Relaxed structures: AuAg5

Films of AuAg5 with (10-10) faces were cut to different thicknesses. Each has the bulk's composition, and bare surfaces. Indices refer to the conventional cell of the ordered crystal (P-62m). On the hexagonal axes of the simpler crystal in which Ag and Au aren't told apart, (10-10) is of the type {11-20}. The in-plane lattice was held at the bulk's, and all atoms relaxed.

AuAg5 (P-62m), relaxed in r2SCAN:
{"group": "P-62m", "cell": {"a": 5.013, "c": 4.783}, "sites": [["Ag", "2c", "1/3", "2/3", 0], ["Ag", "3g", 0, 0.6675, 0.5], ["Au", "1a", 0, 0, 0]]}

AuAg5 (P-62m), relaxed in PBEsol:
{"group": "P-62m", "cell": {"a": 4.949, "c": 4.732}, "sites": [["Ag", "2c", "1/3", "2/3", 0], ["Ag", "3g", 0, 0.6675, 0.5], ["Au", "1a", 0, 0, 0]]}

The (10-10) surface of AuAg5 (P-62m), 4.3 Å film, relaxed in r2SCAN:
6
Lattice="5.0128 0 0 0 4.7833 0 0 0 15.8573" pbc="T T F"
Ag 0.041 0 6.542
Ag 1.629 2.392 6.539
Au 2.547 0 7.929
Ag 4.137 2.392 7.929
Ag 0.041 0 9.315
Ag 1.629 2.392 9.318

The (10-10) surface of AuAg5 (P-62m), 4.3 Å film, relaxed in PBEsol:
6
Lattice="4.9491 0 0 0 4.7317 0 0 0 15.8573" pbc="T T F"
Ag 0.039 0 6.555
Ag 1.611 2.366 6.553
Au 2.511 0 7.929
Ag 4.086 2.366 7.929
Ag 0.039 0 9.302
Ag 1.611 2.366 9.304

The (10-10) surface of AuAg5 (P-62m), 8.6 Å film, relaxed in r2SCAN:
12
Lattice="5.0128 0 0 0 4.7833 0 0 0 20.1432" pbc="T T F"
Ag 1.628 2.392 6.544
Ag 0.046 0 6.563
Au 2.54 0 7.817
Ag 4.149 2.392 7.846
Ag 4.992 0 9.384
Ag 1.684 2.392 9.36
Ag 2.486 0 10.76
Ag 4.19 2.392 10.784
Au 0.033 0 12.326
Ag 1.642 2.392 12.298
Ag 2.552 0 13.58
Ag 4.134 2.392 13.599

The (10-10) surface of AuAg5 (P-62m), 8.6 Å film, relaxed in PBEsol:
12
Lattice="4.9491 0 0 0 4.7317 0 0 0 20.1432" pbc="T T F"
Ag 0.04 0 6.599
Ag 1.612 2.366 6.586
Au 2.502 0 7.854
Ag 4.099 2.366 7.878
Ag 4.932 0 9.386
Ag 1.662 2.366 9.367
Ag 2.458 0 10.757
Ag 4.137 2.366 10.776
Au 0.027 0 12.289
Ag 1.624 2.366 12.265
Ag 2.515 0 13.544
Ag 4.086 2.366 13.558

The (10-10) surface of AuAg5 (P-62m), 12.9 Å film, relaxed in r2SCAN:
18
Lattice="5.0128 0 0 0 4.7833 0 0 0 24.4291" pbc="T T F"
Ag 0.046 0 6.531
Ag 1.62 2.392 6.524
Au 2.545 0 7.794
Ag 4.142 2.392 7.827
Ag 5.01 0 9.343
Ag 1.674 2.392 9.335
Ag 2.51 0 10.757
Ag 4.174 2.392 10.766
Au 0.009 0 12.215
Ag 1.663 2.392 12.215
Ag 2.51 0 13.672
Ag 4.174 2.392 13.663
Ag 5.01 0 15.086
Ag 1.674 2.392 15.094
Au 2.545 0 16.635
Ag 4.142 2.392 16.602
Ag 0.046 0 17.898
Ag 1.62 2.392 17.905

The (10-10) surface of AuAg5 (P-62m), 12.9 Å film, relaxed in PBEsol:
18
Lattice="4.9491 0 0 0 4.7317 0 0 0 24.4291" pbc="T T F"
Ag 0.044 0 6.597
Ag 1.602 2.366 6.593
Au 2.511 0 7.86
Ag 4.09 2.366 7.889
Ag 0.001 0 9.378
Ag 1.649 2.366 9.373
Ag 2.482 0 10.779
Ag 4.118 2.366 10.786
Au 0.012 0 12.215
Ag 1.639 2.366 12.215
Ag 4.118 2.366 13.643
Ag 2.482 0 13.65
Ag 0.001 0 15.051
Ag 1.649 2.366 15.056
Ag 4.09 2.366 16.54
Au 2.511 0 16.569
Ag 0.044 0 17.832
Ag 1.602 2.366 17.836

The (10-10) surface of AuAg5 (P-62m), 17.1 Å film, relaxed in r2SCAN:
24
Lattice="5.0128 0 0 0 4.7833 0 0 0 28.7151" pbc="T T F"
Ag 0.053 0 6.508
Ag 1.623 2.392 6.491
Au 2.546 0 7.768
Ag 4.145 2.392 7.796
Ag 5.006 0 9.315
Ag 1.675 2.392 9.301
Ag 2.503 0 10.732
Ag 4.177 2.392 10.739
Au 0.003 0 12.185
Ag 1.663 2.392 12.19
Ag 2.513 0 13.631
Ag 4.169 2.392 13.629
Ag 0.007 0 15.084
Ag 1.662 2.392 15.086
Au 2.509 0 16.53
Ag 4.169 2.392 16.525
Ag 5.009 0 17.984
Ag 1.671 2.392 17.976
Ag 2.5 0 19.4
Ag 4.181 2.392 19.414
Au 0.04 0 20.947
Ag 1.639 2.392 20.919
Ag 2.56 0 22.207
Ag 4.129 2.392 22.224

The (10-10) surface of AuAg5 (P-62m), 17.1 Å film, relaxed in PBEsol:
24
Lattice="4.9491 0 0 0 4.7317 0 0 0 28.7151" pbc="T T F"
Ag 0.048 0 6.596
Ag 1.603 2.366 6.584
Au 2.508 0 7.855
Ag 4.094 2.366 7.881
Ag 4.942 0 9.373
Ag 1.654 2.366 9.363
Ag 2.471 0 10.777
Ag 4.127 2.366 10.784
Au 0.002 0 12.211
Ag 1.645 2.366 12.216
Ag 2.481 0 13.642
Ag 4.119 2.366 13.639
Ag 0.007 0 15.073
Ag 1.645 2.366 15.076
Au 2.477 0 16.504
Ag 4.119 2.366 16.499
Ag 4.945 0 17.938
Ag 1.652 2.366 17.931
Ag 2.468 0 19.342
Ag 4.129 2.366 19.352
Ag 1.62 2.366 20.835
Au 0.033 0 20.86
Ag 2.522 0 22.119
Ag 4.078 2.366 22.131
